Computed properties of Cu4SiCO6 (C2)

Cu4SiCO6 was derived from Li4SiCO6 (C2; itself made from K2CO3 by substitution) by replacing Li by Cu.

Quantum ESPRESSO relaxed the cell in PBE, with GBRV 1.5 ultrasoft PBE pseudopotentials, cutoffs of 50 Ry for the orbitals and 400 Ry for the density, and Gaussian smearing of 0.02 eV. That geometry also served for the hybrid HSE03 (VASP). A copy was also relaxed with the machine-learned potential MACE-MPA-0.

Computing times, on virtual CPUs of a shared server
Method | k-points | One run
PBE (Quantum ESPRESSO) | 5×5×5 | 3.7 min on 8 CPUs
LAK (VASP) | 5×5×5 | not given
HSE03 (VASP) | 3×3×3 | not given
MACE-MPA-0 | n/a | under 1 s on 1 CPU
One run is the wall time to compute the 12-atom cell from scratch, at fixed geometry with those k-points, plus any analysis of its bands, orbitals and charges, which differs between methods.

An atom moved by 2.4 Å as the cell relaxed, so its bonds may not be those that it was built with. The cell's proportions changed by 25% as it relaxed. The formation energy's elemental references include diamond-cubic C.

{"space_group": "C2 (No. 5)", "abc_angstrom": [5.916, 11.33, 5.802], "angles": [90, 115.44, 90], "sites": [["Cu", "2b", 0, 0.7073, 0.5], ["Cu", "2a", 0, 0.7102, 0], ["Cu", "4c", 0.2596, 0.0214, 0.2578], ["C", "2a", 0, 0.2263, 0], ["O", "4c", 0.2749, 0.2139, 0.6569], ["O", "2b", 0, 0.4265, 0.5], ["O", "2a", 0, 0.109, 0], ["O", "4c", 0.0588, 0.2848, 0.2058], ["Si", "2b", 0, 0.2804, 0.5]]}

Method | Band gap (eV) | Formation energy (eV/atom) | Volume per atom (Å³) | Harmonic-mean electron mass (m_e)
PBE | 1.51 | −1.040 | 14.63 | 0.960
HSE03 | 2.77 | n/a | n/a | n/a
MACE-MPA-0 | n/a | −1.162 | 14.85 | n/a

In PBE the gap is nearly direct; the valence edge is mainly Cu d.

At 0 K, MACE-MPA-0 finds almost no stiffness against one strain.